Monoclinic Y2InCu3O6 from first principles

This crystal was modelled from YCuO2 (R-3m) by replacing 33.3% of the Y by In in an ordered pattern.

Structure relaxed by PBEsol in the program VASP. Also run on that structure: the hybrid HSE06 (VASP). Relaxed separately: the machine-learned potential SevenNet-0+D3(BJ).

Computing times, on virtual CPUs of a shared server
Method | k-points | One run
PBEsol (VASP) | 4×5×5 | 4.4 min on 4 CPUs
TPSS (VASP) | 4×5×5 | 12 min on 6 CPUs
HSE06 (VASP) | 3×3×3 | 18 min on 12 CPUs
SevenNet-0+D3(BJ) | n/a | under 1 s on 1 CPU
One run is the wall time to compute the 12-atom cell from scratch, at fixed geometry with those k-points, plus any analysis of its bands, orbitals and charges, which differs between methods.

data_Y2InCu3O6
_symmetry_space_group_name_H-M 'C2/m'
_symmetry_Int_Tables_number 12
_cell_length_a 5.981
_cell_length_b 10.356
_cell_length_c 6.025
_cell_angle_alpha 90
_cell_angle_beta 109.39
_cell_angle_gamma 90
loop_
_atom_site_label
_atom_site_fract_x
_atom_site_fract_y
_atom_site_fract_z
O1 0.1141 0 0.3185
O2 0.1018 0.3376 0.3185
Cu1 0 0 0
Cu2 0 0.3385 0
In1 0 0.5 0.5
Y1 0 0.1667 0.5

Y has 6 O at 2.27 Å; In has 6 O at 2.20 Å.

Property | Method and value
Band gap (eV) | PBEsol gives 1.88, HSE06 gives 3.26
Formation energy (eV/atom) | PBEsol gives −2.005, SevenNet-0+D3(BJ) gives −1.971
Volume per atom (Å³) | PBEsol gives 14.67, SevenNet-0+D3(BJ) gives 14.91
Bulk modulus (GPa) | SevenNet-0+D3(BJ) gives 118
Harmonic-mean electron mass (m_e) | PBEsol gives 0.739

In PBEsol the gap is nearly direct in this ordered cell; the valence edge is mainly Cu d.

At 0 K, SevenNet-0+D3(BJ) finds no imaginary vibration at the zone centre. Its PBEsol energy of mixing from YCuO2 and InCuO2 in the R-3m structure is +24 meV/atom.